Ag2SnPbTe4 (Fmm2)

Ag2SnPbTe4 was modelled from Ag2SnGeTe4 (Fmm2) by replacing Ge by Pb.

Structure relaxed by PBEsol in our DFT code. Also run on that structure: the hybrid HSE06 (our DFT code). Relaxed separately: the machine-learned potential PET-OMat-S and r2SCAN (VASP).

Computing times, on virtual CPUs of a shared AMD EPYC server
Method | k-points | One run
PBEsol (our DFT code) | 7×7×7 | 3 min on 1 CPU
r2SCAN (VASP) | 7×7×7 | not given
HSE06 (our DFT code) | 7×7×7 | 3.3 min on 16 CPUs
PET-OMat-S | n/a | under 1 s on 1 CPU
One run is the wall time to compute the 8-atom cell from scratch, at fixed geometry with those k-points, plus any analysis of its bands, orbitals and charges, which differs between methods.

The relaxed crystal lies within 0.1 Å of the higher symmetry I-42m. In a test of crystals so near a higher symmetry, about one in twenty had stopped over 1 meV per atom short of its minimum. Spin-orbit coupling is left out of the properties listed below, though the crystal holds Pb and Te.

The crystal is orthorhombic, Fmm2 (No. 42), with a = 9.553 Å, b = 9.591 Å, c = 12.331 Å. Its sites are Pb 4a (0, 0, 0.7579); Ag 8b (1/4, 1/4, 0.0081); Sn 4a (0, 0, 0.2584); Te 8c (0, 0.227, 0.1179), 8d (0.228, 0, 0.3994). Ag has 4 Te at 2.75 Å; Sn has 4 Te at 2.78 to 2.79 Å.

At 0 K, PBEsol finds a vibration that is very soft or unstable.

Property | Method and value
Band gap (eV) | PBEsol gives 0.16, HSE06 gives 0.67, r2SCAN gives 0.42
Formation energy (eV/atom) | PBEsol gives −0.078, PET-OMat-S gives −0.180, r2SCAN gives −0.195
Volume per atom (Å³) | PBEsol gives 35.30, PET-OMat-S gives 37.44, r2SCAN gives 36.54
Bulk modulus (GPa) | PET-OMat-S gives 31
Harmonic-mean electron mass (m_e) | HSE06 gives 0.697, r2SCAN gives 0.730
Harmonic-mean hole mass (m_e) | HSE06 gives 0.45, r2SCAN gives 0.49
Highest TO phonon at Γ (cm⁻¹) | PBEsol gives 171, PET-OMat-S gives 165

Local-orbital vdW-DF2 in the program SIESTA disagrees on the volume per atom, giving 40.83 Å³.